Relaxed structures: Ag6AlSb

A uniaxial stress strained Ag6AlSb along [010]. Positive strain is tensile. Indices refer to the conventional cell of the ordered crystal (Pmm2). The atoms and the rest of the lattice relaxed, so that the only stress is the imposed one.

Ag6AlSb (Pmm2), relaxed in PBE (VASP):
{"group": "Pmm2", "cell": {"a": 4.778, "b": 6.039, "c": 5.145}, "sites": [["Ag", "1b", 0, 0.5, 0.3471], ["Ag", "1c", 0.5, 0, 0.675], ["Ag", "2g", 0, 0.2622, 0.8304], ["Ag", "2h", 0.5, 0.2619, 0.1603], ["Al", "1d", 0.5, 0.5, 0.6746], ["Sb", "1a", 0, 0, 0.322]]}

Ag6AlSb (Pmm2), -1% uniaxial strain along [010], relaxed in PBE (VASP):
{"group": "Pmm2", "cell": {"a": 4.794, "b": 5.98, "c": 5.168}, "sites": [["Ag", "1b", 0, 0.5, 0.3473], ["Ag", "1c", 0.5, 0, 0.6742], ["Ag", "2g", 0, 0.2612, 0.8312], ["Ag", "2h", 0.5, 0.2607, 0.159], ["Al", "1d", 0.5, 0.5, 0.6738], ["Sb", "1a", 0, 0, 0.3242]]}

Ag6AlSb (Pmm2), +1% uniaxial strain along [010], relaxed in PBE (VASP):
{"group": "Pmm2", "cell": {"a": 4.76, "b": 6.101, "c": 5.12}, "sites": [["Ag", "1b", 0, 0.5, 0.3467], ["Ag", "1c", 0.5, 0, 0.676], ["Ag", "2g", 0, 0.2632, 0.8294], ["Ag", "2h", 0.5, 0.2633, 0.1618], ["Al", "1d", 0.5, 0.5, 0.6752], ["Sb", "1a", 0, 0, 0.3197]]}

Ag6AlSb (Pmm2), +2% uniaxial strain along [010], relaxed in PBE (VASP):
{"group": "Pmm2", "cell": {"a": 4.747, "b": 6.161, "c": 5.09}, "sites": [["Ag", "1b", 0, 0.5, 0.3456], ["Ag", "1c", 0.5, 0, 0.6773], ["Ag", "2g", 0, 0.2641, 0.8281], ["Ag", "2h", 0.5, 0.2646, 0.1638], ["Al", "1d", 0.5, 0.5, 0.6764], ["Sb", "1a", 0, 0, 0.317]]}

Ag6AlSb (Pmm2), +2% uniaxial strain along [010], other dimensions held, relaxed in PBE (VASP):
{"group": "Pmm2", "cell": {"a": 4.778, "b": 6.161, "c": 5.144}, "sites": [["Ag", "1b", 0, 0.5, 0.3474], ["Ag", "1c", 0.5, 0, 0.6767], ["Ag", "2g", 0, 0.264, 0.8291], ["Ag", "2h", 0.5, 0.2643, 0.1619], ["Al", "1d", 0.5, 0.5, 0.6757], ["Sb", "1a", 0, 0, 0.3182]]}
